Tetragonal VNi5Si4 from first principles

This crystal was derived from VRu5Si4 (P4/mmm) by replacing Ru by Ni.

Method
Structure relaxed by PBEsol in the program VASP. Also run on that structure: r2SCAN (VASP). Relaxed separately: the machine-learned potential PET-OMat-S.

Computing times, on virtual CPUs of a shared AMD EPYC server
Method | k-points | One run
PBEsol (VASP) | 11×11×2 | not given
r2SCAN (VASP) | 11×11×2 | not given
PET-OMat-S | n/a | under 1 s on 1 CPU
PBEsol+DMFT (w2dynamics) | 12×12×2 | 10 min on 16 CPUs
One run is the wall time to compute the 10-atom cell from scratch, at fixed geometry with those k-points, plus any analysis of its bands, orbitals and charges, which differs between methods. DMFT's k-points and times are for primitive cells, which can have fewer atoms, and one run covers its bands and all the iterations of its loop.

The density of states is a broadened average over interpolated bands, and can be 20% or more from the value at the Fermi level itself. The spins were started parallel, and another order may lie lower.

Structure
The crystal is tetragonal, P4/mmm (No. 123), with a = 2.733 Å, c = 14.855 Å. Its sites are Si 2g (0, 0, 0.2017), 2g (0, 0, 0.3999); V 1a (0, 0, 0); Ni 1d (1/2, 1/2, 1/2), 2h (1/2, 1/2, 0.1169), 2h (1/2, 1/2, 0.3016).

Stability
At 0 K, PET-OMat-S finds it unstable, with imaginary vibration in a supercell of 40 atoms (down to 26i cm⁻¹).

Properties
Property | Method and value
Formation energy (eV/atom) | PBEsol gives −0.387, PET-OMat-S gives −0.304
Spin moment per atom (μB) | PBEsol gives 0.04, r2SCAN gives 0.17
Volume per atom (Å³) | PBEsol gives 11.10, PET-OMat-S gives 11.36
Bulk modulus (GPa) | PET-OMat-S gives 181
Density of states at E_F (states/eV per atom) | PBEsol gives 0.56, r2SCAN gives 0.34

It has no band gap in PBEsol, and the states at the Fermi level are mainly Ni d and V d. Dynamical mean-field theory (PBEsol+DMFT in w2dynamics; U = 8.5 eV and J = 0.93 eV on Ni d; U = 4.9 eV and J = 0.64 eV on V d) describes the paramagnet at 600 K. Such results depend on U and J. The paramagnet is a Fermi liquid. It has a mass enhancement of 1.5 and unscreened d moments of up to 0.8 μB.